Relaxed structures: Sc4ZrAg5

Films of Sc4ZrAg5 with (110) faces were cut to different thicknesses. Each has the bulk's composition, and bare surfaces. The in-plane lattice was held at the bulk's, and all atoms relaxed.

Sc4ZrAg5 (P4/mmm), relaxed in PBEsol:
{"group": "P4/mmm", "cell": {"a": 3.351, "c": 17.238}, "sites": [["Ag", "1d", 0.5, 0.5, 0.5], ["Ag", "2h", 0.5, 0.5, 0.1044], ["Ag", "2h", 0.5, 0.5, 0.3006], ["Sc", "2g", 0, 0, 0.2012], ["Sc", "2g", 0, 0, 0.4004], ["Zr", "1a", 0, 0, 0]]}

Sc4ZrAg5 (P4/mmm), relaxed in r2SCAN+D3(BJ)-ATM:
{"group": "P4/mmm", "cell": {"a": 3.355, "c": 17.496}, "sites": [["Ag", "1d", 0.5, 0.5, 0.5], ["Ag", "2h", 0.5, 0.5, 0.1052], ["Ag", "2h", 0.5, 0.5, 0.301], ["Sc", "2g", 0, 0, 0.2021], ["Sc", "2g", 0, 0, 0.4007], ["Zr", "1a", 0, 0, 0]]}

The (110) surface of Sc4ZrAg5 (P4/mmm), 4.7 Å film, relaxed in r2SCAN:
20
Lattice="17.5567 0 0 0 4.7664 0 0 0 15.3695" pbc="T T F"
Sc 3.526 2.383 6.442
Sc 14.03 2.383 6.442
Sc 7.019 2.383 6.506
Sc 10.538 2.383 6.506
Ag 1.933 0 6.637
Ag 15.624 0 6.637
Ag 5.232 0 6.714
Ag 8.778 0 6.708
Ag 12.324 0 6.714
Zr 0 2.383 6.677
Zr 0 0 8.692
Ag 1.933 2.383 8.733
Ag 5.232 2.383 8.656
Ag 8.778 2.383 8.661
Ag 12.324 2.383 8.656
Ag 15.624 2.383 8.733
Sc 3.526 0 8.927
Sc 7.019 0 8.863
Sc 10.538 0 8.863
Sc 14.03 0 8.927

The (110) surface of Sc4ZrAg5 (P4/mmm), 4.7 Å film, relaxed in PBEsol:
20
Lattice="17.2378 0 0 0 4.7388 0 0 0 15.3695" pbc="T T F"
Sc 3.449 2.369 6.437
Sc 13.789 2.369 6.437
Sc 6.883 2.369 6.504
Sc 10.354 2.369 6.504
Ag 1.919 0 6.618
Ag 15.319 0 6.618
Ag 5.126 0 6.72
Ag 8.619 0 6.72
Ag 12.111 0 6.72
Zr 0 2.369 6.714
Ag 5.126 2.369 8.649
Ag 8.619 2.369 8.649
Ag 12.111 2.369 8.649
Zr 0 0 8.655
Ag 1.919 2.369 8.751
Ag 15.319 2.369 8.751
Sc 3.449 0 8.933
Sc 6.883 0 8.865
Sc 10.354 0 8.865
Sc 13.789 0 8.933

The (110) surface of Sc4ZrAg5 (P4/mmm), 4.7 Å film, relaxed in r2SCAN+D3(BJ)-ATM:
20
Lattice="17.4959 0 0 0 4.7446 0 0 0 15.3695" pbc="T T F"
Sc 3.527 2.372 6.426
Sc 13.969 2.372 6.426
Sc 6.996 2.372 6.493
Sc 10.5 2.372 6.493
Ag 1.928 0 6.654
Ag 5.22 0 6.716
Ag 8.748 0 6.713
Ag 12.275 0 6.716
Ag 15.568 0 6.654
Zr 0 2.372 6.661
Zr 0 0 8.709
Ag 1.928 2.372 8.715
Ag 5.22 2.372 8.654
Ag 8.748 2.372 8.657
Ag 12.275 2.372 8.654
Ag 15.568 2.372 8.715
Sc 3.527 0 8.944
Sc 6.996 0 8.876
Sc 10.5 0 8.876
Sc 13.969 0 8.944

The (110) surface of Sc4ZrAg5 (P4/mmm), 7.1 Å film, relaxed in r2SCAN:
30
Lattice="17.5567 0 0 0 4.7664 0 0 0 17.739" pbc="T T F"
Sc 3.606 2.383 6.385
Sc 13.951 2.383 6.385
Sc 7.045 2.383 6.465
Sc 10.512 2.383 6.465
Ag 5.326 0 6.613
Ag 8.778 0 6.642
Ag 12.231 0 6.613
Ag 1.882 0 6.66
Ag 15.675 0 6.66
Zr 0 2.383 6.931
Zr 0 0 8.869
Sc 3.625 0 8.869
Sc 7.05 0 8.869
Sc 10.507 0 8.869
Sc 13.931 0 8.869
Ag 2.145 2.383 8.869
Ag 5.27 2.383 8.869
Ag 8.778 2.383 8.869
Ag 12.287 2.383 8.869
Ag 15.411 2.383 8.869
Zr 0 2.383 10.808
Ag 1.882 0 11.079
Ag 5.326 0 11.126
Ag 8.778 0 11.097
Ag 12.231 0 11.126
Ag 15.675 0 11.079
Sc 7.045 2.383 11.274
Sc 10.512 2.383 11.274
Sc 3.606 2.383 11.354
Sc 13.951 2.383 11.354

The (110) surface of Sc4ZrAg5 (P4/mmm), 7.1 Å film, relaxed in PBEsol:
30
Lattice="17.2378 0 0 0 4.7388 0 0 0 17.739" pbc="T T F"
Sc 3.522 2.369 6.393
Sc 13.716 2.369 6.393
Sc 6.908 2.369 6.486
Sc 10.33 2.369 6.486
Ag 5.217 0 6.627
Ag 12.021 0 6.627
Ag 1.841 0 6.663
Ag 8.619 0 6.659
Ag 15.396 0 6.663
Zr 0 2.369 6.927
Zr 0 0 8.869
Sc 3.545 0 8.869
Sc 6.914 0 8.869
Sc 10.324 0 8.869
Sc 13.693 0 8.869
Ag 2.097 2.369 8.869
Ag 5.159 2.369 8.869
Ag 8.619 2.369 8.869
Ag 12.078 2.369 8.869
Ag 15.141 2.369 8.869
Zr 0 2.369 10.812
Ag 1.841 0 11.076
Ag 5.217 0 11.112
Ag 8.619 0 11.079
Ag 12.021 0 11.112
Ag 15.396 0 11.076
Sc 3.522 2.369 11.346
Sc 6.908 2.369 11.253
Sc 10.33 2.369 11.253
Sc 13.716 2.369 11.346

The (110) surface of Sc4ZrAg5 (P4/mmm), 7.1 Å film, relaxed in r2SCAN+D3(BJ)-ATM:
30
Lattice="17.4959 0 0 0 4.7446 0 0 0 17.739" pbc="T T F"
Sc 3.593 2.372 6.384
Sc 13.903 2.372 6.384
Sc 7.022 2.372 6.461
Sc 10.474 2.372 6.461
Ag 5.309 0 6.62
Ag 8.748 0 6.646
Ag 12.187 0 6.62
Ag 1.877 0 6.666
Ag 15.619 0 6.666
Zr 0 2.372 6.922
Zr 0 0 8.869
Sc 3.615 0 8.869
Sc 7.027 0 8.869
Sc 10.469 0 8.869
Sc 13.881 0 8.869
Ag 2.134 2.372 8.869
Ag 5.255 2.372 8.869
Ag 8.748 2.372 8.869
Ag 12.241 2.372 8.869
Ag 15.362 2.372 8.869
Zr 0 2.372 10.817
Ag 1.877 0 11.073
Ag 5.309 0 11.119
Ag 8.748 0 11.093
Ag 12.187 0 11.119
Ag 15.619 0 11.073
Sc 7.022 2.372 11.278
Sc 10.474 2.372 11.278
Sc 3.593 2.372 11.355
Sc 13.903 2.372 11.355

The (110) surface of Sc4ZrAg5 (P4/mmm), 9.5 Å film, relaxed in r2SCAN:
40
Lattice="17.5567 0 0 0 4.7664 0 0 0 20.1084" pbc="T T F"
Sc 3.562 2.383 6.362
Sc 7.046 2.383 6.363
Sc 10.51 2.383 6.363
Sc 13.994 2.383 6.362
Ag 5.364 0 6.584
Ag 8.778 0 6.614
Ag 12.193 0 6.584
Ag 1.782 0 6.758
Ag 15.774 0 6.758
Zr 0 2.383 7.043
Ag 5.323 2.383 8.68
Ag 8.778 2.383 8.671
Ag 12.234 2.383 8.68
Sc 3.688 0 8.825
Sc 13.868 0 8.825
Sc 7.08 0 8.883
Sc 10.477 0 8.883
Ag 2.15 2.383 8.86
Ag 15.407 2.383 8.86
Zr 0 0 9.129
Zr 0 2.383 10.979
Ag 2.15 0 11.249
Ag 15.407 0 11.249
Sc 7.08 2.383 11.226
Sc 10.477 2.383 11.226
Sc 3.688 2.383 11.283
Sc 13.868 2.383 11.283
Ag 5.323 0 11.428
Ag 8.778 0 11.438
Ag 12.234 0 11.428
Zr 0 0 13.065
Ag 1.782 2.383 13.351
Ag 15.774 2.383 13.351
Ag 5.364 2.383 13.524
Ag 8.778 2.383 13.494
Ag 12.193 2.383 13.524
Sc 3.562 0 13.747
Sc 7.046 0 13.746
Sc 10.51 0 13.746
Sc 13.994 0 13.747

The (110) surface of Sc4ZrAg5 (P4/mmm), 9.5 Å film, relaxed in PBEsol:
40
Lattice="17.2378 0 0 0 4.7388 0 0 0 20.1084" pbc="T T F"
Sc 3.479 2.369 6.377
Sc 6.914 2.369 6.368
Sc 10.324 2.369 6.368
Sc 13.759 2.369 6.377
Ag 5.261 0 6.613
Ag 8.619 0 6.646
Ag 11.977 0 6.613
Ag 1.75 0 6.772
Ag 15.488 0 6.772
Zr 0 2.369 7.035
Ag 5.223 2.369 8.661
Ag 8.619 2.369 8.658
Ag 12.015 2.369 8.661
Sc 3.619 0 8.846
Sc 13.619 0 8.846
Sc 6.947 0 8.903
Sc 10.291 0 8.903
Ag 2.1 2.369 8.869
Ag 15.138 2.369 8.869
Zr 0 0 9.124
Zr 0 2.369 10.984
Ag 2.1 0 11.239
Ag 15.138 0 11.239
Sc 6.947 2.369 11.206
Sc 10.291 2.369 11.206
Sc 3.619 2.369 11.262
Sc 13.619 2.369 11.262
Ag 5.223 0 11.447
Ag 12.015 0 11.447
Ag 8.619 0 11.45
Zr 0 0 13.073
Ag 1.75 2.369 13.336
Ag 15.488 2.369 13.336
Ag 5.261 2.369 13.495
Ag 8.619 2.369 13.462
Ag 11.977 2.369 13.495
Sc 3.479 0 13.731
Sc 6.914 0 13.741
Sc 10.324 0 13.741
Sc 13.759 0 13.731

The (110) surface of Sc4ZrAg5 (P4/mmm), 9.5 Å film, relaxed in r2SCAN+D3(BJ)-ATM:
40
Lattice="17.4959 0 0 0 4.7446 0 0 0 20.1084" pbc="T T F"
Sc 3.552 2.372 6.366
Sc 7.023 2.372 6.359
Sc 10.472 2.372 6.359
Sc 13.944 2.372 6.366
Ag 5.346 0 6.595
Ag 8.748 0 6.623
Ag 12.15 0 6.595
Ag 1.783 0 6.769
Ag 15.713 0 6.769
Zr 0 2.372 7.037
Ag 5.31 2.372 8.683
Ag 8.748 2.372 8.672
Ag 12.186 2.372 8.683
Sc 3.681 0 8.835
Sc 13.815 0 8.835
Sc 7.057 0 8.891
Sc 10.439 0 8.891
Ag 2.14 2.372 8.863
Ag 15.356 2.372 8.863
Zr 0 0 9.129
Zr 0 2.372 10.98
Ag 2.14 0 11.245
Ag 15.356 0 11.245
Sc 7.057 2.372 11.218
Sc 10.439 2.372 11.218
Sc 3.681 2.372 11.273
Sc 13.815 2.372 11.273
Ag 5.31 0 11.425
Ag 8.748 0 11.437
Ag 12.186 0 11.425
Zr 0 0 13.071
Ag 1.783 2.372 13.34
Ag 15.713 2.372 13.34
Ag 5.346 2.372 13.513
Ag 8.748 2.372 13.485
Ag 12.15 2.372 13.513
Sc 3.552 0 13.743
Sc 7.023 0 13.75
Sc 10.472 0 13.75
Sc 13.944 0 13.743
